Crystal record: HfNb2Ga2 (P4/mbm)

The starting structure is a calculated one from the Alexandria database (agm002978113).

Our DFT code relaxed the cell in r2SCAN, with our DFT code's soft PAW datasets, plane waves to 500 eV, Gaussian smearing of 0.1 eV. That geometry also served for the hybrid HSE06 (our DFT code). A copy was also relaxed with PBEsol (our DFT code) and the machine-learned potential PET-OMAD-S.

Computing times, on virtual CPUs of a shared AMD EPYC server
Method | k-points | One run
r2SCAN (our DFT code) | 4×4×9 | 55 s on 1 CPU
r2SCAN (VASP) | 4×4×9 | not given
PBEsol (our DFT code) | 4×4×9 | 34 s on 1 CPU
r2SCAN+SOC (our DFT code) | 4×4×9 | 65 s on 2 CPUs
HSE06 (our DFT code) | 4×4×9 | 97 s on 6 CPUs
HISS (our DFT code) | 4×4×9 | 78 s on 6 CPUs
PET-OMAD-S | n/a | under 1 s on 1 CPU
PBEsol+DMFT (w2dynamics) | 10×6×6 | not given
One run is the wall time to compute the 10-atom cell from scratch, at fixed geometry with those k-points, plus any analysis of its bands, orbitals and charges, which differs between methods. DMFT's k-points and times are for primitive cells, which can have fewer atoms, and one run covers its bands and all the iterations of its loop.

HSE06 tends to make a metal's bands too wide and its moments too large, so a GGA is often nearer to measurement. The density of states is a broadened average over interpolated bands, and can be 20% or more from the value at the Fermi level itself.

The crystal is tetragonal, P4/mbm (No. 127), with a = 7.065 Å, c = 3.487 Å. Its sites are Ga 4g (0.124, 0.376, 0); Nb 4h (0.326, 0.174, 1/2); Hf 2a (0, 0, 0).

Property | r2SCAN | HSE06 | PBEsol | PET-OMAD-S
Formation energy (eV/atom) | −0.481 | n/a | −0.447 | −0.435
Volume per atom (Å³) | 17.41 | n/a | 17.05 | 17.09
Bulk modulus (GPa) | n/a | n/a | 164 | 141
Density of states at E_F (states/eV per atom) | 0.60 | 0.48 | 0.63 | n/a
Shear modulus (GPa) | n/a | n/a | 106 | 85
Debye temperature from elasticity (K) | n/a | n/a | 422 | 378
Highest phonon at Γ (cm⁻¹) | n/a | n/a | 302 | 287

It has no band gap in r2SCAN, and the states at the Fermi level are mainly Nb d and Hf d. It has none in HSE06 or HISS either. Dynamical mean-field theory (PBEsol+DMFT in w2dynamics; U = 3 eV and J = 0.48 eV on Nb d) describes the paramagnet at 600 K. Such results depend on U and J. The paramagnet is a Fermi liquid. It has a mass enhancement of 1.1 and no large unscreened d moment.

At 0 K, PBEsol finds no imaginary vibration at the zone centre.